Relaxed structures: HfZrN2

One point defect at a time was put into HfZrN2: N vacancy; Zr vacancy; Zr-on-Hf antisite. The perfect cell has 36 atoms. Its lattice was held, and the atoms relaxed.

A neutral Zr-on-Hf antisite in HfZrN2 (P-6m2), 36-atom cell, relaxed in PBEsol (VASP):
{"group": "R3m", "cell": {"a": 9.425, "c": 16.237}, "sites": [["Hf", "3a", 0, 0, 0.0834], ["Hf", "3a", 0, 0, 0.4165], ["Hf", "18c", 0.0002, 0.3335, 0.0833], ["N", "9b", 0.2209, 0.4418, 0.3342], ["N", "9b", 0.221, 0.4419, 0.4992], ["N", "9b", 0.2221, 0.111, 0.4986], ["N", "9b", 0.2221, 0.111, 0.3346], ["N", "9b", 0.2221, 0.4442, 0.8319], ["N", "9b", 0.2222, 0.4444, 0.6681], ["Zr", "3a", 0, 0, 0.7501], ["Zr", "9b", 0.1109, 0.2219, 0.5835], ["Zr", "9b", 0.1109, 0.2219, 0.2498], ["Zr", "9b", 0.1111, 0.2221, 0.9167]]}
